Relaxed structures: Al4PAs2Sb

In Al4PAs2Sb, every Al atom was replaced by B, Ga or In. Each began in the structure of Al4PAs2Sb, and the atoms and the lattice relaxed within its symmetry.

Ga4PAs2Sb (Pmm2), held on the lattice of Al4PAs2Sb, relaxed in PBE:
{"group": "Pmm2", "cell": {"a": 4.097, "b": 8.214, "c": 5.772}, "sites": [["As", "2h", 0.5, 0.2384, 0.9994], ["Ga", "1c", 0.5, 0, 0.729], ["Ga", "1d", 0.5, 0.5, 0.7815], ["Ga", "2g", 0, 0.2299, 0.2463], ["P", "1a", 0, 0, 0.4987], ["Sb", "1b", 0, 0.5, 0.4993]]}
